Crystal record: Sr2ScTaO6 (C2/c)

The starting structure is that of SrZrO3 (Cmcm), with Zr replaced by equal parts of Sc and Ta in one ordered arrangement.

How was it computed?
The geometry is from PBEsol (420 eV cutoff) under symmetry constraints. Single-point runs followed with the hybrid PBE0. Values from the machine-learned potential MACE-MPA-0 follow a separate relaxation.

Computing times, on virtual CPUs of a shared Intel Xeon (Granite Rapids) server
Method | k-points | One run
PBEsol | 4×4×3 | 39 s on 1 CPU
r2SCAN+D3(BJ) | 4×4×3 | 57 s on 1 CPU
PBE0 | 2×2×2 | 2.5 min on 1 CPU
MACE-MPA-0 | n/a | under 1 s on 1 CPU
One run is the wall time to compute the 20-atom cell from scratch, at fixed geometry with those k-points, plus any analysis of its bands, orbitals and charges, which differs between methods.

Where are the atoms?
data_Sr2ScTaO6
_symmetry_space_group_name_H-M 'C2/c'
_symmetry_Int_Tables_number 15
_cell_length_a 7.978
_cell_length_b 8.095
_cell_length_c 8.003
_cell_angle_alpha 90
_cell_angle_beta 90.02
_cell_angle_gamma 90
loop_
_atom_site_label
_atom_site_fract_x
_atom_site_fract_y
_atom_site_fract_z
O1 0.2957 0.2524 0.2438
O2 0.0064 0.2274 0.0451
O3 0.2257 0.4941 0.0005
Sc1 0.25 0.75 0
Sr1 0 0.0073 0.75
Sr2 0 0.4941 0.25
Ta1 0.25 0.25 0

What does the calculation predict?
Property | PBEsol | PBE0 | MACE-MPA-0
Band gap (eV) | 3.44 | 5.80 | n/a
Formation energy (eV/atom) | −3.293 | n/a | −3.365
Volume per atom (Å³) | 12.92 | n/a | 13.49
Harmonic-mean electron mass (m_e) | 0.672 | n/a | n/a

In PBEsol the gap is nearly direct; the valence edge is mainly O p; the conduction edge is mainly Ta d and Sc d.

What has been measured?
A sample of this composition has been made, with a cell that fits P21/c (Barnes et al., 2006).

What is known of its stability?
At 0 K, PBEsol finds it unstable, with imaginary vibration at the zone centre (down to 63i cm⁻¹).